Computed properties of HfMoS5 (I4mm)

This crystal was derived from TiMoO5 (I4mm; itself made from Ta2O5 by substitution) by replacing Ti by Hf, then replacing O by S.

The geometry is from PBEsol (VASP, 520 eV cutoff) under symmetry constraints. Values from the machine-learned potential PET-MAD-S 1.6 follow a separate relaxation.

Computing times, on virtual CPUs of a shared server
Method | k-points | One run
PBEsol (VASP) | 8×8×8 | 4.1 min on 2 CPUs
r2SCAN+rVV10 (VASP) | 8×8×8 | 7.1 min on 4 CPUs
PET-MAD-S 1.6 | n/a | under 1 s on 1 CPU
One run is the wall time to compute the 7-atom cell from scratch, at fixed geometry with those k-points, plus any analysis of its bands, orbitals and charges, which differs between methods.

A machine-learned potential finds that this structure, once disturbed, distorts and gains at least 185 meV per atom. The density of states is a broadened average over interpolated bands, and can be 20% or more from the value at the Fermi level itself. The formation energy's elemental references include the S8 molecule.

The crystal is tetragonal (I4mm). Its primitive cell in JSON:
{"lattice_angstrom": [[-3.2005, 3.2005, 5.8129], [3.2005, -3.2005, 5.8129], [3.2005, 3.2005, -5.8129]], "species": ["S", "S", "S", "S", "S", "Hf", "Mo"], "fractional": [[0.0094, 0.0094, 0.0], [0.4914, 0.0011, 0.0], [0.0011, 0.4914, 0.0], [0.0011, 0.0011, 0.5097], [0.4914, 0.4914, 0.4903], [0.8066, 0.8066, 0.0], [0.199, 0.199, 0.0]]}

Property | Method and value
Formation energy (eV/atom) | PBEsol gives −0.445
Volume per atom (Å³) | PBEsol gives 34.02, PET-MAD-S 1.6 gives 34.57
Density of states at E_F (states/eV per atom) | PBEsol gives 0.54
Highest phonon at Γ (cm⁻¹) | PET-MAD-S 1.6 gives 500

It has no band gap in PBEsol, and the states at the Fermi level are mainly Mo d and S p.

At 0 K, local-orbital PBE in the program CP2K finds it unstable, with imaginary vibration at the zone centre (down to 49i cm⁻¹).